Crystal record: LaNi2In (Amm2)

This crystal was built from LaNi2In (Pmma) by relaxing it anew from a structure of space group Amm2.

Method
The geometry is from r2SCAN (VASP, 450 eV cutoff) under symmetry constraints. Single-point runs followed with RPA@r2SCAN (VASP). Values from PBEsol (VASP) and the machine-learned potential SevenNet-l3i5 follow a separate relaxation.

Computing times, on virtual CPUs of a shared AMD EPYC server
Method | k-points | One run
r2SCAN (VASP) | 10×11×11 | not given
r2SCAN (GPAW) | 10×11×11 | 8.1 min on 8 CPUs
PBEsol (VASP) | 10×11×11 | not given
MS-PBEl (VASP) | 10×11×11 | not given
RPA@r2SCAN (VASP) | n/a | not given
SevenNet-l3i5 | n/a | under 1 s on 1 CPU
One run is the wall time to compute the 4-atom cell from scratch, at fixed geometry with those k-points, plus any analysis of its bands, orbitals and charges, which differs between methods. The RPA's time for a cell covers about twenty starts of its program, on the primitive cell and several k-meshes, which count as one run.

The properties listed below are for a state with no moment on Ni. The RPA's numerical error is about 5 meV per atom in a crystal with a clear gap and 15 in one without, or at times three times that, so it doesn't resolve smaller differences. Its formation energies count from magnetic elements whose own energies can be 0.1 to 0.2 eV per atom off. The Fermi velocity is from interpolated bands, which at times puts it 10 to 20% too low. The density of states is a broadened average over interpolated bands, and can be 20% or more from the value at the Fermi level itself.

Structure
The crystal is orthorhombic (Amm2). Its primitive cell in extended XYZ format, in Å:
4
Lattice="4.0529 0 0 0 1.9514 4.8348 0 -1.9514 4.8348" pbc="T T T"
Ni 0 0 6.999
Ni 2.026 0 5.642
In 2.026 0 2.799
La 0 0 9.658

Properties
Property | r2SCAN | PBEsol | RPA@r2SCAN | SevenNet-l3i5
Formation energy (eV/atom) | −0.350 | −0.350 | −0.296 | −0.363
Volume per atom (Å³) | 19.12 | 18.47 | n/a | 19.36
Bulk modulus (GPa) | n/a | n/a | n/a | 83
Density of states at E_F (states/eV per atom) | 0.44 | 0.48 | n/a | n/a
Mean Fermi velocity (10⁵ m/s) | 3.6 | 3.4 | n/a | n/a

It has no band gap in r2SCAN.

Stability
At 0 K, SevenNet-l3i5 finds no imaginary vibration in a supercell of 64 atoms. In r2SCAN another structure, of space group Pmma, lies 88 meV/atom lower. In RPA@r2SCAN (VASP), at the r2SCAN geometry, another structure, of space group Pmma, lies 97 meV/atom lower.